Relaxed structures: InGaPAs

Biaxial strain was applied to InGaPAs in the (001) plane. Positive strain is tensile. Indices refer to the conventional cell of the ordered crystal (P-4m2). The atoms and the rest of the lattice relaxed, so that the only stress is the imposed one.

InGaPAs (P-4m2), relaxed in PBEsol (VASP):
{"group": "P-4m2", "cell": {"a": 4.068, "c": 11.579}, "sites": [["As", "1b", 0.5, 0.5, 0], ["As", "1c", 0.5, 0.5, 0.5], ["Ga", "2g", 0, 0.5, 0.38], ["In", "2g", 0, 0.5, 0.8614], ["P", "2e", 0, 0, 0.2696]]}

InGaPAs (P-4m2), -0.75% biaxial strain in the (001) plane, relaxed in PBEsol (VASP):
{"group": "P-4m2", "cell": {"a": 4.038, "c": 11.665}, "sites": [["As", "1b", 0.5, 0.5, 0], ["As", "1c", 0.5, 0.5, 0.5], ["Ga", "2g", 0, 0.5, 0.38], ["In", "2g", 0, 0.5, 0.8615], ["P", "2e", 0, 0, 0.2696]]}

InGaPAs (P-4m2), +0.75% biaxial strain in the (001) plane, relaxed in PBEsol (VASP):
{"group": "P-4m2", "cell": {"a": 4.099, "c": 11.492}, "sites": [["As", "1b", 0.5, 0.5, 0], ["As", "1c", 0.5, 0.5, 0.5], ["Ga", "2g", 0, 0.5, 0.3801], ["In", "2g", 0, 0.5, 0.8613], ["P", "2e", 0, 0, 0.2696]]}

InGaPAs (P-4m2), +1.5% biaxial strain in the (001) plane, relaxed in PBEsol (VASP):
{"group": "P-4m2", "cell": {"a": 4.13, "c": 11.403}, "sites": [["As", "1b", 0.5, 0.5, 0], ["As", "1c", 0.5, 0.5, 0.5], ["Ga", "2g", 0, 0.5, 0.3801], ["In", "2g", 0, 0.5, 0.8613], ["P", "2e", 0, 0, 0.2696]]}

InGaPAs (P-4m2), +1.5% biaxial strain in the (001) plane, other dimensions held, relaxed in PBEsol (VASP):
{"group": "P-4m2", "cell": {"a": 4.13, "c": 11.579}, "sites": [["As", "1b", 0.5, 0.5, 0], ["As", "1c", 0.5, 0.5, 0.5], ["Ga", "2g", 0, 0.5, 0.38], ["In", "2g", 0, 0.5, 0.8615], ["P", "2e", 0, 0, 0.2693]]}
